Relaxed structures: Sn3SiGeC3

Films of Sn3SiGeC3 with (11-20) faces were cut to different thicknesses. Each has the bulk's composition, and bare surfaces. Indices refer to the conventional cell of the ordered crystal (R3m). On the cubic axes of the simpler crystal in which Sn and Si, and Ge and C, aren't told apart, (11-20) is of the type {110}. The in-plane lattice was held at the bulk's, and all atoms relaxed.

The (11-20) surface of Sn3SiGeC3 (R3m), 3.6 Å film, relaxed in PBE:
8
Lattice="7.4149 0.003 0 -0.1467 5.1897 0 0 0 16.3992" pbc="T T F"
Sn 5.349 2.543 6.62
C 7.241 1.464 7.551
Sn 3.953 0.298 8.2
Ge 1.932 3.533 8.2
C 5.563 4.116 8.2
Si 7.275 4.815 8.2
C 7.241 1.464 8.848
Sn 5.349 2.543 9.779
